Computed properties of Nb4Cu8AlGa3 (I4/mmm)

Nb4Cu8AlGa3 was modelled from NbPd2Al (P4/mmm) by replacing Pd by Cu, then replacing 75% of the Al by Ga in an ordered pattern.

How was it computed?
Structure relaxed by r2SCAN in the program VASP. Relaxed separately: the machine-learned potential PET-OMAD-S and BEEF-vdW (VASP).

Computing times, on virtual CPUs of a shared Intel Xeon server
Method | k-points | One run
r2SCAN (VASP) | 6×6×6 | 2.6 min on 16 CPUs
BEEF-vdW (VASP) | 6×6×6 | 3.3 min on 8 CPUs
PET-OMAD-S | n/a | under 1 s on 1 CPU
One run is the wall time to compute the 16-atom cell from scratch, at fixed geometry with those k-points, plus any analysis of its bands, orbitals and charges, which differs between methods.

BEEF-vdW is a GGA with nonlocal correlation for dispersion forces, fitted with surface chemistry in mind. The density of states is a broadened average over interpolated bands, and can be 20% or more from the value at the Fermi level itself.

Where are the atoms?
The crystal is tetragonal (I4/mmm). Its primitive cell in extended XYZ format, in Å:
16
Lattice="0 5.6526 0 -5.6526 0 0 2.8263 2.8263 6.9508" pbc="T T T"
Ga 1.413 1.413 3.475
Ga -1.413 1.413 3.475
Ga 1.413 4.239 3.475
Al -1.413 4.239 3.475
Nb -1.413 4.239 6.937
Nb -1.413 1.413 0
Nb -4.239 4.239 0
Nb -1.413 4.239 0.014
Cu 0 5.653 1.915
Cu -2.826 5.653 1.915
Cu 0 2.826 1.915
Cu -2.826 2.826 1.915
Cu 0 5.653 5.036
Cu -2.826 5.653 5.036
Cu 0 2.826 5.036
Cu -2.826 2.826 5.036

What does the calculation predict?
Method | Formation energy (eV/atom) | Volume per atom (Å³) | Bulk modulus (GPa) | Density of states within 0.4 eV of E_F (states/eV per atom)
r2SCAN | −0.068 | 13.88 | n/a | 0.50
PET-OMAD-S | −0.067 | 13.68 | 142 | n/a
BEEF-vdW | −0.035 | 14.47 | n/a | 0.54

It has no band gap in r2SCAN, and the states at the Fermi level are mainly Nb d and Cu d.

What is known of its stability?
At 0 K, PET-OMAD-S finds no imaginary vibration in a supercell of 64 atoms.